Relaxed structures: YbH2

A uniaxial stress strained YbH2 along [100]. Positive strain is tensile. The atoms and the rest of the lattice relaxed, so that the only stress is the imposed one.

YbH2 (Pnma), -2% uniaxial strain along [100], relaxed in PBEsol (VASP) (doubtful):
{"group": "Pnma", "cell": {"a": 5.514, "b": 3.501, "c": 6.571}, "sites": [["H", "4c", 0.0251, 0.25, 0.1898], ["H", "4c", 0.1544, 0.25, 0.5725], ["Yb", "4c", 0.241, 0.75, 0.3907]]}

YbH2 (Pnma), -1% uniaxial strain along [100], relaxed in PBEsol (VASP) (doubtful):
{"group": "Pnma", "cell": {"a": 5.571, "b": 3.487, "c": 6.568}, "sites": [["H", "4c", 0.0258, 0.25, 0.1876], ["H", "4c", 0.1516, 0.25, 0.5718], ["Yb", "4c", 0.2401, 0.75, 0.3893]]}

YbH2 (Pnma), +1% uniaxial strain along [100], relaxed in PBEsol (VASP) (doubtful):
{"group": "Pnma", "cell": {"a": 5.683, "b": 3.47, "c": 6.551}, "sites": [["H", "4c", 0.0263, 0.25, 0.1846], ["H", "4c", 0.1472, 0.25, 0.5715], ["Yb", "4c", 0.2384, 0.75, 0.3879]]}

YbH2 (Pnma), +2% uniaxial strain along [100], relaxed in PBEsol (VASP) (doubtful):
{"group": "Pnma", "cell": {"a": 5.739, "b": 3.464, "c": 6.541}, "sites": [["H", "4c", 0.0266, 0.25, 0.1832], ["H", "4c", 0.1452, 0.25, 0.5714], ["Yb", "4c", 0.2376, 0.75, 0.3874]]}

YbH2 (Pnma), +2% uniaxial strain along [100], other dimensions held, relaxed in PBEsol (VASP) (doubtful):
{"group": "Pnma", "cell": {"a": 5.739, "b": 3.48, "c": 6.556}, "sites": [["H", "4c", 0.0263, 0.25, 0.1834], ["H", "4c", 0.1458, 0.25, 0.5715], ["Yb", "4c", 0.2377, 0.75, 0.388]]}
